Hexagonal Fe6GaAs from first principles

Fe6GaAs was built from Fe6InAs (P-6m2; itself made from Fe3Sn by substitution) by replacing In by Ga.

We optimised the atoms and lattice with plane-wave PBE in VASP, keeping the symmetry. We then ran r2SCAN (VASP) on the result. For comparison we relaxed it with the machine-learned potential PET-OMat-S.

Computing times, on virtual CPUs of a shared server
Method | k-points | One run
PBE (VASP) | 8×8×9 | 3.1 min on 2 CPUs
r2SCAN (VASP) | 8×8×9 | 3 min on 6 CPUs
PET-OMat-S | n/a | under 1 s on 1 CPU
One run is the wall time to compute the 8-atom cell from scratch, at fixed geometry with those k-points, plus any analysis of its bands, orbitals and charges, which differs between methods.

The density of states is a broadened average over interpolated bands, and can be 20% or more from the value at the Fermi level itself. Bulk Fe6GaAs was computed with parallel spins. At its relaxed geometry under PBE, one antiparallel start ends about 165 meV per magnetic atom higher, and no other order was tried.

Hexagonal, P-6m2 (No. 187), with a = 5.154 Å, c = 4.225 Å
Fe 3j (0.1615, 0.3229, 0), 3k (0.3219, 0.1610, 1/2)
As 1d (1/3, 2/3, 1/2)
Ga 1e (2/3, 1/3, 0)

Formation energy (eV/atom): PBE gives −0.071, PET-OMat-S gives −0.063
Spin moment per atom (μB): PBE gives 1.66, r2SCAN gives 1.93
Volume per atom (Å³): PBE gives 12.15, PET-OMat-S gives 12.13
Bulk modulus (GPa): PET-OMat-S gives 105
Density of states at E_F (states/eV per atom): PBE gives 0.69, r2SCAN gives 0.51

It has no band gap in PBE, and the states at the Fermi level are mainly Fe d. LDA in the program GPAW has no result, as it didn't converge within the allowed steps.

At 0 K, PET-OMat-S finds no imaginary vibration in a supercell of 64 atoms.